Relaxed structures: ZrTiSe2Te2

In ZrTiSe2Te2, one Te atom in 8 (next to 3 Ti) was replaced by S or Br. All runs used one cell of 24 atoms, in which the atoms and the lattice relaxed.

ZrTiSe2Te2 (P3m1), relaxed in rev-vdW-DF2 (Quantum ESPRESSO):
{"group": "P3m1", "cell": {"a": 3.743, "c": 12.907}, "sites": [["Se", "1b", "1/3", "2/3", 0.8582], ["Se", "1c", "2/3", "1/3", 0.6279], ["Te", "1b", "1/3", "2/3", 0.3826], ["Te", "1c", "2/3", "1/3", 0.1299], ["Ti", "1a", 0, 0, 0.5221], ["Zr", "1a", 0, 0, 0.9794]]}

S substituting for Te (next to 3 Ti) in ZrTiSe2Te2 (P3m1), 1 in 8, relaxed in r2SCAN+D3(BJ) (VASP):
{"group": "P3m1", "cell": {"a": 7.494, "c": 12.812}, "sites": [["S", "1a", 0, 0, 0.5845], ["Se", "1a", 0, 0, 0.1416], ["Se", "1c", "2/3", "1/3", 0.3796], ["Se", "3d", 0.0015, 0.5008, 0.1403], ["Se", "3d", 0.1688, 0.3376, 0.373], ["Te", "1c", "2/3", "1/3", 0.872], ["Te", "3d", 0.1654, 0.3309, 0.8703], ["Te", "3d", 0.5008, 0.0016, 0.6198], ["Ti", "1b", "1/3", "2/3", 0.4825], ["Ti", "3d", 0.3198, 0.1599, 0.4826], ["Zr", "1b", "1/3", "2/3", 0.0185], ["Zr", "3d", 0.3335, 0.1668, 0.0211]]}

S substituting for Te (next to 3 Ti) in ZrTiSe2Te2 (P3m1), 1 in 8, relaxed in rev-vdW-DF2 (Quantum ESPRESSO):
{"group": "P3m1", "cell": {"a": 7.424, "c": 12.845}, "sites": [["S", "1a", 0, 0, 0.5872], ["Se", "1a", 0, 0, 0.144], ["Se", "1c", "2/3", "1/3", 0.3784], ["Se", "3d", 0.002, 0.501, 0.1426], ["Se", "3d", 0.1687, 0.3374, 0.3713], ["Te", "1c", "2/3", "1/3", 0.8689], ["Te", "3d", 0.1651, 0.3302, 0.8668], ["Te", "3d", 0.5008, 0.0017, 0.6223], ["Ti", "1b", "1/3", "2/3", 0.4829], ["Ti", "3d", 0.3192, 0.1596, 0.4832], ["Zr", "1b", "1/3", "2/3", 0.0177], ["Zr", "3d", 0.3337, 0.1668, 0.0209]]}

Br substituting for Te (next to 3 Ti) in ZrTiSe2Te2 (P3m1), 1 in 8, relaxed in r2SCAN+D3(BJ) (VASP):
{"group": "P3m1", "cell": {"a": 7.54, "c": 12.822}, "sites": [["Br", "1a", 0, 0, 0.6022], ["Se", "1a", 0, 0, 0.1405], ["Se", "1c", "2/3", "1/3", 0.372], ["Se", "3d", 0.0012, 0.5006, 0.1397], ["Se", "3d", 0.1658, 0.3316, 0.3748], ["Te", "1c", "2/3", "1/3", 0.8728], ["Te", "3d", 0.1659, 0.3319, 0.8719], ["Te", "3d", 0.5007, 0.0013, 0.6173], ["Ti", "1b", "1/3", "2/3", 0.4789], ["Ti", "3d", 0.3402, 0.1701, 0.4799], ["Zr", "1b", "1/3", "2/3", 0.0193], ["Zr", "3d", 0.3335, 0.1667, 0.0212]]}

Br substituting for Te (next to 3 Ti) in ZrTiSe2Te2 (P3m1), 1 in 8, relaxed in rev-vdW-DF2 (Quantum ESPRESSO):
{"group": "P3m1", "cell": {"a": 7.469, "c": 12.893}, "sites": [["Br", "1a", 0, 0, 0.6033], ["Se", "1a", 0, 0, 0.1427], ["Se", "1c", "2/3", "1/3", 0.3706], ["Se", "3d", 0.0015, 0.5007, 0.1418], ["Se", "3d", 0.1661, 0.3322, 0.3728], ["Te", "1c", "2/3", "1/3", 0.8704], ["Te", "3d", 0.1658, 0.3315, 0.8693], ["Te", "3d", 0.5008, 0.0016, 0.6197], ["Ti", "1b", "1/3", "2/3", 0.4797], ["Ti", "3d", 0.3389, 0.1695, 0.48], ["Zr", "1b", "1/3", "2/3", 0.0189], ["Zr", "3d", 0.3335, 0.1668, 0.0211]]}
